Crystal record: Hf3S2 (I4/mmm)

This crystal was built from Hf3Te2 (I4/mmm) by replacing Te by S.

Our DFT code relaxed the cell in r2SCAN+D3(BJ), with our DFT code's soft PAW datasets, plane waves to 500 eV, Gaussian smearing of 0.1 eV. That geometry also served for RPA@r2SCAN (VASP). A copy was also relaxed with rVV10 (our DFT code).

Computing times, on virtual CPUs of a shared Intel Xeon server
Method | k-points | One run
r2SCAN+D3(BJ) (our DFT code) | 11×11×11 | 82 s on 1 CPU
rVV10 (our DFT code) | 11×11×11 | 55 s on 1 CPU
r2SCAN (VASP) | 11×11×11 | not given
RPA@r2SCAN (VASP) | n/a | not given
One run is the wall time to compute the 5-atom cell from scratch, at fixed geometry with those k-points, plus any analysis of its bands, orbitals and charges, which differs between methods. The RPA's time for a cell covers about twenty starts of its program, on the primitive cell and several k-meshes, which count as one run.

The formation energy's elemental references include the S8 molecule. The RPA's numerical error is about 5 meV per atom in a crystal with a clear gap and 15 in one without, or at times three times that, so it doesn't resolve smaller differences. The density of states is a broadened average over interpolated bands, and can be 20% or more from the value at the Fermi level itself.

Property | r2SCAN+D3(BJ) | rVV10 | RPA@r2SCAN
Formation energy (eV/atom) | −1.362 | −1.167 | −1.259
Volume per atom (Å³) | 18.41 | 19.31 | n/a
Bulk modulus (GPa) | n/a | 90 | n/a
Density of states at E_F (states/eV per atom) | 0.29 | 0.32 | n/a
Shear modulus (GPa) | n/a | 63 | n/a
Highest phonon at Γ (cm⁻¹) | 311 | 287 | n/a

It has no band gap in r2SCAN+D3(BJ), and the states at the Fermi level are mainly Hf d.

At 0 K, r2SCAN+D3(BJ) finds no imaginary vibration at the zone centre.

The crystal is tetragonal (I4/mmm). Its primitive cell in POSCAR format:
Hf3S2
1.0
0 -3.4724 0
-3.4724 0 0
1.7362 -1.7362 -7.6359
S Hf
2 3
Direct
0.1768 0.8232 0.6463
0.8232 0.1768 0.3537
0 0 0
0.3763 0.6237 0.2474
0.6237 0.3763 0.7526